Relaxed structures from a DFT study of Cu on C's site in C (Fd-3m); neutral

They can include metastable forms, forms that only their symmetry keeps from distorting, and reference structures, such as a clean host or a free molecule. Many lattices were held, and may come from another functional.

A supercell with the defect (63 C and 1 Cu atoms, net moment 3 μB), relaxed in r2SCAN:
64
Lattice="0 0 7.1222 0 -7.1222 0 7.1222 0 0" pbc="T T T"
Cu 0.445 -6.677 0.445
C 4.006 -6.677 0.445
C 2.248 -4.874 0.433
C 0.445 -3.116 0.445
C 4.006 -3.116 0.445
C 5.765 -1.358 0.433
C 5.765 -4.874 0.457
C 2.248 -1.358 0.457
C 3.119 -5.789 1.333
C 1.334 -4.004 1.333
C 4.878 -3.988 1.334
C 3.135 -2.244 1.334
C 6.679 -2.228 1.333
C 4.894 -0.443 1.333
C 6.539 -5.649 1.474
C 1.474 -0.583 1.474
C 2.248 -6.689 2.248
C 5.765 -6.665 2.248
C 0.433 -4.874 2.248
C 4.001 -4.896 2.227
C 2.227 -3.121 2.227
C 5.786 -3.111 2.227
C 0.458 -1.358 2.248
C 4.012 -1.336 2.227
C 1.334 -5.789 3.118
C 4.878 -5.788 3.134
C 3.114 -4.008 3.114
C 6.678 -3.988 3.134
C 1.335 -2.244 3.134
C 4.899 -2.224 3.114
C 3.135 -0.444 3.134
C 6.679 -0.443 3.118
C 0.445 -6.677 4.006
C 4.006 -6.677 4.006
C 2.227 -4.896 4.001
C 5.786 -4.896 4.011
C 0.445 -3.116 4.006
C 4.006 -3.116 4.006
C 2.227 -1.336 4.011
C 5.786 -1.336 4.001
C 3.135 -5.788 4.878
C 6.679 -5.789 4.894
C 1.335 -3.988 4.878
C 4.899 -4.008 4.898
C 3.114 -2.224 4.898
C 6.678 -2.244 4.878
C 1.334 -0.443 4.894
C 4.878 -0.444 4.878
C 2.248 -6.665 5.764
C 5.765 -6.689 5.764
C 0.458 -4.874 5.764
C 4.012 -4.896 5.786
C 2.227 -3.111 5.786
C 5.786 -3.121 5.786
C 0.433 -1.358 5.764
C 4.001 -1.336 5.786
C 1.474 -5.649 6.539
C 6.539 -0.584 6.539
C 4.894 -5.789 6.679
C 3.135 -3.988 6.678
C 6.679 -4.004 6.679
C 1.334 -2.228 6.679
C 4.878 -2.244 6.678
C 3.119 -0.443 6.679

A supercell with the defect (215 C and 1 Cu atoms, net moment 3 μB), relaxed in r2SCAN:
216
Lattice="0 0 10.6834 0 -10.6834 0 10.6834 0 0" pbc="T T T"
Cu 0.446 -10.239 0.444
C 4.01 -10.238 0.445
C 7.563 -10.238 0.445
C 5.787 -8.456 0.445
C 2.253 -8.431 0.432
C 0.445 -6.673 0.445
C 4.019 -6.665 0.444
C 7.555 -6.665 0.447
C 2.228 -4.897 0.445
C 5.787 -4.897 0.446
C 9.346 -4.897 0.445
C 0.445 -3.12 0.445
C 4.019 -3.129 0.447
C 7.555 -3.129 0.444
C 9.321 -1.362 0.432
C 5.787 -1.337 0.445
C 9.321 -8.431 0.458
C 2.253 -1.362 0.459
C 3.123 -9.35 1.334
C 6.674 -9.346 1.337
C 1.334 -7.56 1.334
C 4.899 -7.564 1.336
C 8.431 -7.541 1.338
C 3.119 -5.785 1.336
C 6.671 -5.781 1.336
C 10.237 -5.784 1.337
C 1.337 -4.009 1.337
C 4.902 -4.012 1.336
C 8.455 -4.008 1.336
C 3.143 -2.253 1.338
C 6.675 -2.228 1.336
C 10.24 -2.233 1.334
C 4.9 -0.447 1.337
C 8.451 -0.443 1.334
C 10.097 -9.207 1.477
C 1.477 -0.587 1.478
C 5.787 -10.238 2.227
C 4.008 -8.458 2.225
C 7.557 -8.452 2.231
C 2.226 -6.676 2.226
C 5.785 -6.675 2.227
C 9.343 -6.666 2.231
C 0.445 -4.897 2.227
C 4.009 -4.898 2.227
C 7.565 -4.895 2.227
C 2.231 -3.127 2.231
C 5.789 -3.118 2.227
C 9.348 -3.117 2.225
C 4.017 -1.341 2.231
C 7.566 -1.335 2.226
C 2.253 -10.251 2.253
C 9.321 -10.225 2.252
C 0.432 -8.431 2.252
C 0.458 -1.362 2.253
C 1.334 -9.35 3.123
C 4.899 -9.348 3.119
C 8.431 -9.346 3.143
C 3.115 -7.568 3.115
C 6.672 -7.564 3.119
C 10.236 -7.541 3.143
C 1.336 -5.785 3.119
C 4.896 -5.787 3.117
C 8.454 -5.782 3.119
C 3.119 -4.011 3.12
C 6.677 -4.006 3.117
C 10.238 -4.008 3.119
C 1.338 -2.253 3.143
C 4.902 -2.229 3.12
C 8.458 -2.225 3.115
C 3.143 -0.448 3.143
C 6.675 -0.445 3.119
C 10.24 -0.443 3.123
C 0.445 -10.238 4.01
C 4.019 -10.24 4.019
C 7.555 -10.237 4.019
C 2.226 -8.458 4.007
C 5.785 -8.456 4.008
C 9.343 -8.452 4.017
C 0.444 -6.665 4.019
C 4.006 -6.677 4.006
C 7.566 -6.675 4.008
C 2.228 -4.898 4.008
C 5.787 -4.897 4.007
C 9.346 -4.895 4.008
C 0.446 -3.129 4.019
C 4.008 -3.118 4.008
C 7.568 -3.116 4.006
C 2.231 -1.341 4.017
C 5.789 -1.337 4.008
C 9.348 -1.335 4.007
C 3.119 -9.347 4.899
C 6.671 -9.348 4.902
C 10.237 -9.346 4.9
C 1.336 -7.564 4.899
C 4.896 -7.566 4.896
C 8.454 -7.564 4.902
C 3.117 -5.787 4.896
C 6.676 -5.786 4.897
C 10.238 -5.781 4.902
C 1.336 -4.012 4.903
C 4.897 -4.007 4.897
C 8.457 -4.006 4.896
C 3.119 -2.229 4.902
C 6.677 -2.227 4.896
C 10.238 -2.228 4.899
C 1.337 -0.447 4.9
C 4.902 -0.446 4.903
C 8.455 -0.445 4.899
C 2.228 -10.238 5.787
C 5.787 -10.238 5.787
C 9.346 -10.238 5.787
C 0.445 -8.456 5.787
C 4.009 -8.456 5.785
C 7.565 -8.456 5.788
C 2.228 -6.675 5.785
C 5.787 -6.676 5.787
C 9.346 -6.675 5.788
C 0.445 -4.897 5.787
C 4.007 -4.897 5.787
C 7.567 -4.897 5.787
C 2.228 -3.118 5.789
C 5.787 -3.117 5.787
C 9.346 -3.118 5.785
C 0.445 -1.337 5.787
C 4.009 -1.337 5.789
C 7.565 -1.337 5.785
C 1.337 -9.346 6.674
C 4.902 -9.348 6.671
C 8.455 -9.348 6.675
C 3.119 -7.564 6.672
C 6.677 -7.566 6.678
C 10.238 -7.564 6.675
C 1.336 -5.781 6.671
C 4.897 -5.786 6.676
C 8.457 -5.787 6.678
C 3.117 -4.006 6.678
C 6.676 -4.007 6.676
C 10.238 -4.012 6.671
C 1.336 -2.228 6.675
C 4.896 -2.227 6.678
C 8.454 -2.229 6.672
C 3.119 -0.445 6.675
C 6.671 -0.446 6.671
C 10.236 -0.447 6.674
C 0.445 -10.238 7.563
C 4.019 -10.237 7.555
C 7.555 -10.24 7.555
C 2.231 -8.452 7.556
C 5.789 -8.456 7.565
C 9.348 -8.458 7.566
C 0.446 -6.665 7.555
C 4.008 -6.675 7.565
C 7.568 -6.677 7.567
C 2.228 -4.895 7.565
C 5.787 -4.897 7.566
C 9.346 -4.898 7.565
C 0.443 -3.129 7.555
C 4.006 -3.116 7.568
C 7.565 -3.118 7.565
C 2.225 -1.335 7.566
C 5.785 -1.337 7.565
C 9.343 -1.341 7.556
C 3.143 -9.346 8.431
C 1.338 -7.54 8.431
C 10.236 -2.253 8.431
C 8.43 -0.448 8.431
C 6.675 -9.347 8.455
C 10.24 -9.35 8.451
C 4.902 -7.564 8.454
C 8.458 -7.568 8.459
C 3.119 -5.781 8.454
C 6.677 -5.787 8.457
C 10.238 -5.785 8.455
C 1.336 -4.008 8.455
C 4.896 -4.006 8.457
C 8.454 -4.011 8.454
C 3.115 -2.225 8.459
C 6.672 -2.229 8.454
C 1.333 -0.443 8.451
C 4.899 -0.445 8.455
C 9.321 -10.251 9.321
C 2.253 -10.225 9.321
C 5.787 -10.238 9.346
C 4.017 -8.452 9.342
C 7.566 -8.458 9.348
C 0.458 -8.431 9.321
C 2.231 -6.666 9.342
C 5.789 -6.675 9.346
C 9.348 -6.676 9.348
C 0.445 -4.897 9.346
C 4.009 -4.895 9.346
C 7.565 -4.898 9.346
C 2.225 -3.117 9.348
C 5.785 -3.118 9.346
C 9.343 -3.127 9.342
C 0.432 -1.362 9.321
C 4.007 -1.335 9.348
C 7.556 -1.341 9.342
C 1.477 -9.205 10.096
C 10.096 -0.587 10.096
C 4.9 -9.346 10.237
C 8.451 -9.35 10.24
C 6.675 -7.564 10.238
C 10.24 -7.56 10.24
C 3.143 -7.54 10.236
C 1.337 -5.783 10.237
C 4.902 -5.781 10.238
C 8.455 -5.785 10.238
C 3.119 -4.008 10.238
C 6.671 -4.012 10.238
C 10.236 -4.009 10.237
C 8.43 -2.253 10.236
C 1.333 -2.232 10.24
C 4.898 -2.228 10.238
C 3.123 -0.443 10.24
C 6.674 -0.447 10.237

A supercell with the defect (63 C and 1 Cu atoms, net moment 3 μB), relaxed in HSE06 with r2SCAN's correction to the forces for the k-mesh:
64
Lattice="0 0 7.0868 0 -7.0868 0 7.0868 0 0" pbc="T T T"
Cu 0.444 -6.645 0.442
C 3.987 -6.645 0.442
C 2.239 -4.85 0.431
C 0.444 -3.101 0.442
C 3.987 -3.101 0.442
C 5.736 -1.353 0.431
C 5.735 -4.85 0.453
C 2.239 -1.353 0.453
C 3.102 -5.759 1.328
C 1.326 -3.983 1.328
C 4.853 -3.967 1.328
C 3.118 -2.232 1.328
C 6.645 -2.216 1.328
C 4.869 -0.44 1.328
C 6.503 -5.617 1.47
C 1.469 -0.583 1.471
C 2.239 -6.655 2.237
C 5.735 -6.634 2.237
C 3.982 -4.872 2.215
C 0.433 -4.85 2.237
C 2.216 -3.106 2.215
C 5.758 -3.096 2.215
C 0.455 -1.353 2.237
C 3.992 -1.331 2.215
C 1.326 -5.759 3.104
C 4.853 -5.758 3.12
C 3.098 -3.987 3.1
C 6.644 -3.967 3.12
C 1.327 -2.232 3.12
C 4.873 -2.212 3.1
C 3.118 -0.441 3.12
C 6.645 -0.44 3.104
C 0.444 -6.645 3.985
C 3.987 -6.645 3.986
C 2.216 -4.872 3.981
C 5.758 -4.872 3.99
C 0.444 -3.101 3.986
C 3.987 -3.101 3.985
C 2.216 -1.331 3.99
C 5.758 -1.331 3.981
C 3.118 -5.758 4.855
C 6.645 -5.759 4.871
C 1.327 -3.967 4.855
C 4.873 -3.987 4.875
C 3.098 -2.212 4.875
C 6.644 -2.232 4.855
C 1.326 -0.44 4.871
C 4.853 -0.441 4.855
C 5.736 -6.655 5.734
C 2.239 -6.634 5.734
C 0.455 -4.85 5.734
C 0.433 -1.353 5.734
C 3.992 -4.872 5.756
C 2.216 -3.097 5.756
C 5.758 -3.106 5.756
C 3.982 -1.331 5.756
C 1.469 -5.616 6.504
C 6.502 -0.583 6.504
C 4.869 -5.759 6.647
C 3.118 -3.967 6.646
C 6.645 -3.983 6.647
C 1.326 -2.216 6.647
C 4.853 -2.232 6.646
C 3.102 -0.44 6.647

A supercell with the defect (63 C and 1 Cu atoms, net moment 3 μB), relaxed in PBEsol with r2SCAN's correction to the forces for the k-mesh:
64
Lattice="0 0 7.1099 0 -7.1099 0 7.1099 0 0" pbc="T T T"
Cu 0.446 -6.667 0.443
C 4 -6.666 0.444
C 2.245 -4.866 0.433
C 0.445 -3.111 0.444
C 4 -3.111 0.444
C 5.755 -1.356 0.433
C 5.756 -4.867 0.454
C 2.245 -1.356 0.454
C 3.112 -5.778 1.332
C 1.33 -3.996 1.332
C 4.869 -3.98 1.333
C 3.128 -2.239 1.334
C 6.667 -2.224 1.332
C 4.885 -0.442 1.332
C 6.526 -5.637 1.473
C 1.472 -0.583 1.474
C 2.245 -6.677 2.244
C 5.756 -6.656 2.243
C 0.435 -4.867 2.243
C 3.996 -4.888 2.222
C 2.224 -3.116 2.222
C 5.777 -3.107 2.222
C 0.456 -1.356 2.244
C 4.005 -1.335 2.222
C 1.33 -5.778 3.114
C 4.869 -5.776 3.13
C 3.108 -4 3.11
C 6.665 -3.98 3.13
C 1.332 -2.24 3.13
C 4.889 -2.219 3.11
C 3.128 -0.443 3.13
C 6.667 -0.442 3.114
C 0.445 -6.666 3.999
C 4 -6.666 3.998
C 2.224 -4.888 3.994
C 5.777 -4.888 4.003
C 0.445 -3.111 3.998
C 4 -3.111 3.998
C 2.224 -1.335 4.003
C 5.777 -1.335 3.994
C 3.128 -5.776 4.871
C 6.667 -5.778 4.886
C 1.332 -3.98 4.87
C 4.889 -4 4.89
C 3.108 -2.219 4.89
C 6.665 -2.239 4.871
C 1.33 -0.442 4.887
C 4.869 -0.443 4.87
C 2.245 -6.656 5.754
C 5.755 -6.677 5.754
C 0.456 -4.866 5.754
C 4.005 -4.888 5.775
C 2.224 -3.107 5.775
C 5.777 -3.116 5.775
C 0.434 -1.356 5.754
C 3.995 -1.335 5.775
C 1.472 -5.636 6.527
C 6.525 -0.583 6.527
C 4.885 -5.778 6.668
C 3.128 -3.98 6.667
C 6.667 -3.996 6.668
C 1.33 -2.223 6.668
C 4.869 -2.24 6.667
C 3.112 -0.442 6.668
